Relaxed structures: In3Ga2P4As

In In3Ga2P4As, one Ga atom in 6 (site 2 of 2) was replaced by Sn, Hg or Pb. All runs used one cell of 30 atoms, in which the atoms and the lattice relaxed.

Sn substituting for Ga (site 2 of 2) in In3Ga2P4As (Cm), 1 in 6, relaxed in r2SCAN:
30
Lattice="6.7823 -6.1818 0.0042 6.7823 6.1818 0.0042 -4.9272 0 8.7769" pbc="T T T"
P 7.443 0 1.319
P 7.351 -4.12 1.434
P 7.351 4.12 1.434
In 3.07 -2.098 1.915
In 9.938 0 1.927
In 3.07 2.098 1.915
P 3.824 -4.122 3.28
P 3.677 0 3.256
P 3.824 4.122 3.28
Ga 6.216 -4.169 3.524
Ga 6.216 4.169 3.524
Sn 6.226 0 3.551
P 6.91 -2.197 4.739
P 0.079 0 4.676
P 6.91 2.197 4.739
Ga 2.478 -4.109 5.254
Ga 2.403 0 5.278
Ga 2.478 4.109 5.254
P 2.975 -2.056 6.432
P 9.735 0 6.43
P 2.975 2.056 6.432
In -1.305 0 6.837
In 5.494 -2.073 6.895
In 5.494 2.073 6.895
As -0.695 -2.039 8.346
As 6.13 0 8.333
As -0.695 2.039 8.346
In 1.883 -2.095 8.754
In -4.861 0 8.776
In 1.883 2.095 8.754

Sn substituting for Ga (site 2 of 2) in In3Ga2P4As (Cm), 1 in 6, relaxed in PBEsol:
30
Lattice="6.755 -6.1589 0.0048 6.755 6.1589 0.0048 -4.9066 0 8.7392" pbc="T T T"
In 0.07 0 0
P 7.418 0 1.307
P 7.325 -4.105 1.426
P 7.325 4.105 1.426
In 3.06 -2.092 1.91
In 9.898 0 1.927
In 3.06 2.092 1.91
P 3.658 0 3.243
P 3.807 -4.107 3.269
P 3.807 4.107 3.269
Ga 6.189 -4.151 3.507
Sn 6.197 0 3.528
Ga 6.189 4.151 3.507
P 6.88 -2.181 4.718
P 0.079 0 4.652
P 6.88 2.181 4.718
Ga 2.468 -4.098 5.238
Ga 2.468 4.098 5.238
Ga 2.393 0 5.263
P 2.962 -2.05 6.405
P 9.698 0 6.406
P 2.962 2.05 6.405
In -1.298 0 6.802
In 5.469 -2.063 6.864
In 5.469 2.063 6.864
As -0.69 -2.031 8.308
As 6.105 0 8.302
As -0.69 2.031 8.308
In 1.88 -2.089 8.717
In 1.88 2.089 8.717

Hg substituting for Ga (site 2 of 2) in In3Ga2P4As (Cm), 1 in 6, relaxed in r2SCAN:
30
Lattice="6.7737 -6.1346 -0.0008 6.7737 6.1346 -0.0008 -4.9274 0 8.73" pbc="T T T"
In 0.075 0 0
P 7.443 0 1.329
P 7.324 -4.075 1.419
P 7.324 4.075 1.419
In 3.044 -2.051 1.93
In 9.9 0 1.881
In 3.044 2.051 1.93
P 3.817 -4.091 3.251
P 3.671 0 3.252
P 3.817 4.091 3.251
Ga 6.207 -4.113 3.523
Hg 6.183 0 3.538
Ga 6.207 4.113 3.523
P 6.905 -2.165 4.687
P 0.053 0 4.665
P 6.905 2.165 4.687
Ga 2.443 -4.063 5.208
Ga 2.385 0 5.213
Ga 2.443 4.063 5.208
P 2.992 -2.033 6.391
P 9.714 0 6.379
P 2.992 2.033 6.391
In 5.514 -2.064 6.812
In -1.319 0 6.817
In 5.514 2.064 6.812
As -0.693 -2.026 8.324
As 6.138 0 8.264
As -0.693 2.026 8.324
In 1.895 -2.033 8.707
In 1.895 2.033 8.707

Hg substituting for Ga (site 2 of 2) in In3Ga2P4As (Cm), 1 in 6, relaxed in PBEsol:
30
Lattice="6.7446 -6.1097 -0.0016 6.7446 6.1097 -0.0016 -4.9073 0 8.69" pbc="T T T"
In 0.081 0 0
P 7.404 0 1.333
P 7.292 -4.057 1.409
P 7.292 4.057 1.409
In 3.028 -2.042 1.925
In 9.854 0 1.871
In 3.028 2.042 1.925
P 3.798 -4.075 3.235
P 3.666 0 3.238
P 3.798 4.075 3.235
Ga 6.178 -4.095 3.506
Hg 6.157 0 3.522
Ga 6.178 4.095 3.506
P 0.052 0 4.641
P 6.87 -2.145 4.658
P 6.87 2.145 4.658
Ga 2.43 -4.048 5.186
Ga 2.375 0 5.191
Ga 2.43 4.048 5.186
P 9.671 0 6.349
P 2.98 -2.025 6.36
P 2.98 2.025 6.36
In 5.491 -2.057 6.777
In -1.315 0 6.782
In 5.491 2.057 6.777
As 6.113 0 8.225
As -0.689 -2.017 8.288
As -0.689 2.017 8.288
In 1.891 -2.022 8.665
In 1.891 2.022 8.665

Pb substituting for Ga (site 2 of 2) in In3Ga2P4As (Cm), 1 in 6, relaxed in r2SCAN:
30
Lattice="6.7925 -6.2108 0.0043 6.7925 6.2108 0.0043 -4.9345 0 8.7664" pbc="T T T"
P 7.488 0 1.243
P 7.342 -4.132 1.419
P 7.342 4.132 1.419
In 3.047 -2.108 1.923
In 9.952 0 1.895
In 3.047 2.108 1.923
P 3.584 0 3.236
P 3.828 -4.149 3.261
P 3.828 4.149 3.261
Ga 6.224 -4.216 3.524
Ga 6.224 4.216 3.524
Pb 6.248 0 3.601
P 0.058 0 4.692
P 6.949 -2.338 4.777
P 6.949 2.338 4.777
Ga 2.492 -4.097 5.242
Ga 2.492 4.097 5.242
Ga 2.391 0 5.267
P 3.015 -2.057 6.42
P 9.733 0 6.401
P 3.015 2.057 6.42
In -1.333 0 6.841
In 5.529 -2.105 6.904
In 5.529 2.105 6.904
As 6.165 0 8.303
As -0.702 -2.03 8.358
As -0.702 2.03 8.358
In 1.888 -2.095 8.726
In 1.888 2.095 8.726
In -4.855 0 8.761

Pb substituting for Ga (site 2 of 2) in In3Ga2P4As (Cm), 1 in 6, relaxed in PBEsol:
30
Lattice="6.761 -6.1903 0.0027 6.761 6.1903 0.0027 -4.9136 0 8.731" pbc="T T T"
P 7.455 0 1.231
P 7.313 -4.119 1.41
P 7.313 4.119 1.41
In 3.037 -2.104 1.919
In 9.907 0 1.892
In 3.037 2.104 1.919
P 3.808 -4.137 3.249
P 3.572 0 3.225
P 3.808 4.137 3.249
Ga 6.194 -4.201 3.506
Ga 6.194 4.201 3.506
Pb 6.217 0 3.572
P 6.91 -2.313 4.75
P 0.06 0 4.67
P 6.91 2.313 4.75
Ga 2.478 -4.091 5.225
Ga 2.478 4.091 5.225
Ga 2.38 0 5.255
P 2.994 -2.053 6.392
P 9.686 0 6.376
P 2.994 2.053 6.392
In -1.328 0 6.808
In 5.497 -2.095 6.872
In 5.497 2.095 6.872
As -0.701 -2.024 8.32
As 6.132 0 8.271
As -0.701 2.024 8.32
In 1.881 -2.092 8.689
In -4.83 0 8.728
In 1.881 2.092 8.689
